Relaxed structures: Cd3Zn5S6Te2

Biaxial strain was applied to Cd3Zn5S6Te2 in the (0001) plane. Positive strain is tensile. Indices refer to the conventional cell of the ordered crystal (P3m1). The atoms and the rest of the lattice relaxed, so that the only stress is the imposed one.

Cd3Zn5S6Te2 (P3m1), relaxed in PBEsol:
{"group": "P3m1", "cell": {"a": 4.036, "c": 26.474}, "sites": [["Cd", "1a", 0, 0, 0.2561], ["Cd", "1a", 0, 0, 0.8608], ["Cd", "1c", "2/3", "1/3", 0.1264], ["S", "1a", 0, 0, 0.3513], ["S", "1a", 0, 0, 0.7138], ["S", "1b", "1/3", "2/3", 0.0922], ["S", "1b", "1/3", "2/3", 0.6014], ["S", "1c", "2/3", "1/3", 0.2212], ["S", "1c", "2/3", "1/3", 0.8261], ["Te", "1a", 0, 0, 0.9659], ["Te", "1c", "2/3", "1/3", 0.4748], ["Zn", "1a", 0, 0, 0.626], ["Zn", "1b", "1/3", "2/3", 0.0055], ["Zn", "1b", "1/3", "2/3", 0.5144], ["Zn", "1c", "2/3", "1/3", 0.3759], ["Zn", "1c", "2/3", "1/3", 0.7385]]}

Cd3Zn5S6Te2 (P3m1), -1.6% biaxial strain in the (0001) plane, relaxed in HSE06:
{"group": "P3m1", "cell": {"a": 4.022, "c": 27.054}, "sites": [["Cd", "1a", 0, 0, 0.2565], ["Cd", "1a", 0, 0, 0.8615], ["Cd", "1c", "2/3", "1/3", 0.127], ["S", "1a", 0, 0, 0.3504], ["S", "1a", 0, 0, 0.7134], ["S", "1b", "1/3", "2/3", 0.0918], ["S", "1b", "1/3", "2/3", 0.6008], ["S", "1c", "2/3", "1/3", 0.2206], ["S", "1c", "2/3", "1/3", 0.8259], ["Te", "1a", 0, 0, 0.9653], ["Te", "1c", "2/3", "1/3", 0.4741], ["Zn", "1a", 0, 0, 0.6266], ["Zn", "1b", "1/3", "2/3", 0.006], ["Zn", "1b", "1/3", "2/3", 0.5148], ["Zn", "1c", "2/3", "1/3", 0.3764], ["Zn", "1c", "2/3", "1/3", 0.7393]]}

Cd3Zn5S6Te2 (P3m1), -1.6% biaxial strain in the (0001) plane, relaxed in PBEsol:
{"group": "P3m1", "cell": {"a": 3.971, "c": 26.78}, "sites": [["Cd", "1a", 0, 0, 0.2572], ["Cd", "1a", 0, 0, 0.8615], ["Cd", "1c", "2/3", "1/3", 0.1273], ["S", "1a", 0, 0, 0.3511], ["S", "1a", 0, 0, 0.7131], ["S", "1b", "1/3", "2/3", 0.0913], ["S", "1b", "1/3", "2/3", 0.6009], ["S", "1c", "2/3", "1/3", 0.2207], ["S", "1c", "2/3", "1/3", 0.8251], ["Te", "1a", 0, 0, 0.965], ["Te", "1c", "2/3", "1/3", 0.4743], ["Zn", "1a", 0, 0, 0.6264], ["Zn", "1b", "1/3", "2/3", 0.006], ["Zn", "1b", "1/3", "2/3", 0.5152], ["Zn", "1c", "2/3", "1/3", 0.3767], ["Zn", "1c", "2/3", "1/3", 0.7386]]}

Cd3Zn5S6Te2 (P3m1), -1.6% biaxial strain in the (0001) plane, relaxed in r2SCAN:
{"group": "P3m1", "cell": {"a": 4.004, "c": 26.972}, "sites": [["Cd", "1a", 0, 0, 0.2574], ["Cd", "1a", 0, 0, 0.8613], ["Cd", "1c", "2/3", "1/3", 0.1271], ["S", "1a", 0, 0, 0.3514], ["S", "1a", 0, 0, 0.7129], ["S", "1b", "1/3", "2/3", 0.091], ["S", "1b", "1/3", "2/3", 0.6008], ["S", "1c", "2/3", "1/3", 0.2207], ["S", "1c", "2/3", "1/3", 0.8248], ["Te", "1a", 0, 0, 0.9652], ["Te", "1c", "2/3", "1/3", 0.4747], ["Zn", "1a", 0, 0, 0.6264], ["Zn", "1b", "1/3", "2/3", 0.0057], ["Zn", "1b", "1/3", "2/3", 0.5152], ["Zn", "1c", "2/3", "1/3", 0.3772], ["Zn", "1c", "2/3", "1/3", 0.7385]]}

Cd3Zn5S6Te2 (P3m1), -0.8% biaxial strain in the (0001) plane, relaxed in HSE06:
{"group": "P3m1", "cell": {"a": 4.055, "c": 26.906}, "sites": [["Cd", "1a", 0, 0, 0.256], ["Cd", "1a", 0, 0, 0.8612], ["Cd", "1c", "2/3", "1/3", 0.1266], ["S", "1a", 0, 0, 0.3505], ["S", "1a", 0, 0, 0.7137], ["S", "1b", "1/3", "2/3", 0.0922], ["S", "1b", "1/3", "2/3", 0.601], ["S", "1c", "2/3", "1/3", 0.2209], ["S", "1c", "2/3", "1/3", 0.8264], ["Te", "1a", 0, 0, 0.9657], ["Te", "1c", "2/3", "1/3", 0.4744], ["Zn", "1a", 0, 0, 0.6264], ["Zn", "1b", "1/3", "2/3", 0.0058], ["Zn", "1b", "1/3", "2/3", 0.5144], ["Zn", "1c", "2/3", "1/3", 0.3761], ["Zn", "1c", "2/3", "1/3", 0.7392]]}

Cd3Zn5S6Te2 (P3m1), -0.8% biaxial strain in the (0001) plane, relaxed in PBEsol:
{"group": "P3m1", "cell": {"a": 4.004, "c": 26.626}, "sites": [["Cd", "1a", 0, 0, 0.2566], ["Cd", "1a", 0, 0, 0.8611], ["Cd", "1c", "2/3", "1/3", 0.1269], ["S", "1a", 0, 0, 0.3512], ["S", "1a", 0, 0, 0.7134], ["S", "1b", "1/3", "2/3", 0.0918], ["S", "1b", "1/3", "2/3", 0.6012], ["S", "1c", "2/3", "1/3", 0.221], ["S", "1c", "2/3", "1/3", 0.8256], ["Te", "1a", 0, 0, 0.9654], ["Te", "1c", "2/3", "1/3", 0.4745], ["Zn", "1a", 0, 0, 0.6262], ["Zn", "1b", "1/3", "2/3", 0.0058], ["Zn", "1b", "1/3", "2/3", 0.5148], ["Zn", "1c", "2/3", "1/3", 0.3763], ["Zn", "1c", "2/3", "1/3", 0.7386]]}

Cd3Zn5S6Te2 (P3m1), -0.8% biaxial strain in the (0001) plane, relaxed in r2SCAN:
{"group": "P3m1", "cell": {"a": 4.037, "c": 26.822}, "sites": [["Cd", "1a", 0, 0, 0.2568], ["Cd", "1a", 0, 0, 0.861], ["Cd", "1c", "2/3", "1/3", 0.1267], ["S", "1a", 0, 0, 0.3515], ["S", "1a", 0, 0, 0.7132], ["S", "1b", "1/3", "2/3", 0.0915], ["S", "1b", "1/3", "2/3", 0.6011], ["S", "1c", "2/3", "1/3", 0.221], ["S", "1c", "2/3", "1/3", 0.8253], ["Te", "1a", 0, 0, 0.9656], ["Te", "1c", "2/3", "1/3", 0.475], ["Zn", "1a", 0, 0, 0.6262], ["Zn", "1b", "1/3", "2/3", 0.0055], ["Zn", "1b", "1/3", "2/3", 0.5148], ["Zn", "1c", "2/3", "1/3", 0.3768], ["Zn", "1c", "2/3", "1/3", 0.7385]]}

Cd3Zn5S6Te2 (P3m1), +0.8% biaxial strain in the (0001) plane, relaxed in HSE06:
{"group": "P3m1", "cell": {"a": 4.12, "c": 26.615}, "sites": [["Cd", "1a", 0, 0, 0.2549], ["Cd", "1a", 0, 0, 0.8606], ["Cd", "1c", "2/3", "1/3", 0.1258], ["S", "1a", 0, 0, 0.3507], ["S", "1a", 0, 0, 0.7144], ["S", "1b", "1/3", "2/3", 0.0929], ["S", "1b", "1/3", "2/3", 0.6015], ["S", "1c", "2/3", "1/3", 0.2213], ["S", "1c", "2/3", "1/3", 0.8273], ["Te", "1a", 0, 0, 0.9665], ["Te", "1c", "2/3", "1/3", 0.4749], ["Zn", "1a", 0, 0, 0.6261], ["Zn", "1b", "1/3", "2/3", 0.0053], ["Zn", "1b", "1/3", "2/3", 0.5136], ["Zn", "1c", "2/3", "1/3", 0.3753], ["Zn", "1c", "2/3", "1/3", 0.7392]]}

Cd3Zn5S6Te2 (P3m1), +0.8% biaxial strain in the (0001) plane, relaxed in PBEsol:
{"group": "P3m1", "cell": {"a": 4.068, "c": 26.324}, "sites": [["Cd", "1a", 0, 0, 0.2555], ["Cd", "1a", 0, 0, 0.8605], ["Cd", "1c", "2/3", "1/3", 0.126], ["S", "1a", 0, 0, 0.3514], ["S", "1a", 0, 0, 0.7141], ["S", "1b", "1/3", "2/3", 0.0926], ["S", "1b", "1/3", "2/3", 0.6016], ["S", "1c", "2/3", "1/3", 0.2215], ["S", "1c", "2/3", "1/3", 0.8266], ["Te", "1a", 0, 0, 0.9663], ["Te", "1c", "2/3", "1/3", 0.475], ["Zn", "1a", 0, 0, 0.6258], ["Zn", "1b", "1/3", "2/3", 0.0053], ["Zn", "1b", "1/3", "2/3", 0.514], ["Zn", "1c", "2/3", "1/3", 0.3756], ["Zn", "1c", "2/3", "1/3", 0.7385]]}

Cd3Zn5S6Te2 (P3m1), +0.8% biaxial strain in the (0001) plane, relaxed in r2SCAN:
{"group": "P3m1", "cell": {"a": 4.102, "c": 26.527}, "sites": [["Cd", "1a", 0, 0, 0.2556], ["Cd", "1a", 0, 0, 0.8603], ["Cd", "1c", "2/3", "1/3", 0.1258], ["S", "1a", 0, 0, 0.3516], ["S", "1a", 0, 0, 0.714], ["S", "1b", "1/3", "2/3", 0.0923], ["S", "1b", "1/3", "2/3", 0.6015], ["S", "1c", "2/3", "1/3", 0.2215], ["S", "1c", "2/3", "1/3", 0.8263], ["Te", "1a", 0, 0, 0.9664], ["Te", "1c", "2/3", "1/3", 0.4754], ["Zn", "1a", 0, 0, 0.6259], ["Zn", "1b", "1/3", "2/3", 0.0051], ["Zn", "1b", "1/3", "2/3", 0.514], ["Zn", "1c", "2/3", "1/3", 0.3761], ["Zn", "1c", "2/3", "1/3", 0.7385]]}

Cd3Zn5S6Te2 (P3m1), +1.6% biaxial strain in the (0001) plane, relaxed in HSE06:
{"group": "P3m1", "cell": {"a": 4.153, "c": 26.473}, "sites": [["Cd", "1a", 0, 0, 0.2544], ["Cd", "1a", 0, 0, 0.8602], ["Cd", "1c", "2/3", "1/3", 0.1255], ["S", "1a", 0, 0, 0.3507], ["S", "1a", 0, 0, 0.7147], ["S", "1b", "1/3", "2/3", 0.0933], ["S", "1b", "1/3", "2/3", 0.6017], ["S", "1c", "2/3", "1/3", 0.2216], ["S", "1c", "2/3", "1/3", 0.8278], ["Te", "1a", 0, 0, 0.9669], ["Te", "1c", "2/3", "1/3", 0.4751], ["Zn", "1a", 0, 0, 0.626], ["Zn", "1b", "1/3", "2/3", 0.0051], ["Zn", "1b", "1/3", "2/3", 0.5133], ["Zn", "1c", "2/3", "1/3", 0.375], ["Zn", "1c", "2/3", "1/3", 0.7392]]}

Cd3Zn5S6Te2 (P3m1), +1.6% biaxial strain in the (0001) plane, relaxed in PBEsol:
{"group": "P3m1", "cell": {"a": 4.1, "c": 26.176}, "sites": [["Cd", "1a", 0, 0, 0.2549], ["Cd", "1a", 0, 0, 0.8601], ["Cd", "1c", "2/3", "1/3", 0.1256], ["S", "1a", 0, 0, 0.3515], ["S", "1a", 0, 0, 0.7145], ["S", "1b", "1/3", "2/3", 0.093], ["S", "1b", "1/3", "2/3", 0.6018], ["S", "1c", "2/3", "1/3", 0.2217], ["S", "1c", "2/3", "1/3", 0.8272], ["Te", "1a", 0, 0, 0.9667], ["Te", "1c", "2/3", "1/3", 0.4753], ["Zn", "1a", 0, 0, 0.6257], ["Zn", "1b", "1/3", "2/3", 0.0051], ["Zn", "1b", "1/3", "2/3", 0.5136], ["Zn", "1c", "2/3", "1/3", 0.3752], ["Zn", "1c", "2/3", "1/3", 0.7385]]}

Cd3Zn5S6Te2 (P3m1), +1.6% biaxial strain in the (0001) plane, relaxed in r2SCAN:
{"group": "P3m1", "cell": {"a": 4.134, "c": 26.381}, "sites": [["Cd", "1a", 0, 0, 0.2551], ["Cd", "1a", 0, 0, 0.86], ["Cd", "1c", "2/3", "1/3", 0.1254], ["S", "1a", 0, 0, 0.3516], ["S", "1a", 0, 0, 0.7143], ["S", "1b", "1/3", "2/3", 0.0927], ["S", "1b", "1/3", "2/3", 0.6017], ["S", "1c", "2/3", "1/3", 0.2217], ["S", "1c", "2/3", "1/3", 0.8268], ["Te", "1a", 0, 0, 0.9668], ["Te", "1c", "2/3", "1/3", 0.4757], ["Zn", "1a", 0, 0, 0.6258], ["Zn", "1b", "1/3", "2/3", 0.0049], ["Zn", "1b", "1/3", "2/3", 0.5136], ["Zn", "1c", "2/3", "1/3", 0.3757], ["Zn", "1c", "2/3", "1/3", 0.7385]]}

Cd3Zn5S6Te2 (P3m1), +1.6% biaxial strain in the (0001) plane, other dimensions held, relaxed in HSE06:
{"group": "P3m1", "cell": {"a": 4.153, "c": 26.76}, "sites": [["Cd", "1a", 0, 0, 0.2546], ["Cd", "1a", 0, 0, 0.8605], ["Cd", "1c", "2/3", "1/3", 0.1257], ["S", "1a", 0, 0, 0.3504], ["S", "1a", 0, 0, 0.7144], ["S", "1b", "1/3", "2/3", 0.0929], ["S", "1b", "1/3", "2/3", 0.6013], ["S", "1c", "2/3", "1/3", 0.2213], ["S", "1c", "2/3", "1/3", 0.8275], ["Te", "1a", 0, 0, 0.9667], ["Te", "1c", "2/3", "1/3", 0.475], ["Zn", "1a", 0, 0, 0.6263], ["Zn", "1b", "1/3", "2/3", 0.0053], ["Zn", "1b", "1/3", "2/3", 0.5135], ["Zn", "1c", "2/3", "1/3", 0.3754], ["Zn", "1c", "2/3", "1/3", 0.7395]]}

Cd3Zn5S6Te2 (P3m1), +1.6% biaxial strain in the (0001) plane, other dimensions held, relaxed in PBEsol:
{"group": "P3m1", "cell": {"a": 4.1, "c": 26.474}, "sites": [["Cd", "1a", 0, 0, 0.2552], ["Cd", "1a", 0, 0, 0.8605], ["Cd", "1c", "2/3", "1/3", 0.1258], ["S", "1a", 0, 0, 0.3511], ["S", "1a", 0, 0, 0.7142], ["S", "1b", "1/3", "2/3", 0.0926], ["S", "1b", "1/3", "2/3", 0.6015], ["S", "1c", "2/3", "1/3", 0.2214], ["S", "1c", "2/3", "1/3", 0.8269], ["Te", "1a", 0, 0, 0.9665], ["Te", "1c", "2/3", "1/3", 0.4752], ["Zn", "1a", 0, 0, 0.626], ["Zn", "1b", "1/3", "2/3", 0.0053], ["Zn", "1b", "1/3", "2/3", 0.5138], ["Zn", "1c", "2/3", "1/3", 0.3756], ["Zn", "1c", "2/3", "1/3", 0.7388]]}

Cd3Zn5S6Te2 (P3m1), +1.6% biaxial strain in the (0001) plane, other dimensions held, relaxed in r2SCAN:
{"group": "P3m1", "cell": {"a": 4.134, "c": 26.676}, "sites": [["Cd", "1a", 0, 0, 0.2553], ["Cd", "1a", 0, 0, 0.8603], ["Cd", "1c", "2/3", "1/3", 0.1257], ["S", "1a", 0, 0, 0.3513], ["S", "1a", 0, 0, 0.714], ["S", "1b", "1/3", "2/3", 0.0923], ["S", "1b", "1/3", "2/3", 0.6014], ["S", "1c", "2/3", "1/3", 0.2214], ["S", "1c", "2/3", "1/3", 0.8266], ["Te", "1a", 0, 0, 0.9666], ["Te", "1c", "2/3", "1/3", 0.4756], ["Zn", "1a", 0, 0, 0.6261], ["Zn", "1b", "1/3", "2/3", 0.0051], ["Zn", "1b", "1/3", "2/3", 0.5138], ["Zn", "1c", "2/3", "1/3", 0.3761], ["Zn", "1c", "2/3", "1/3", 0.7388]]}
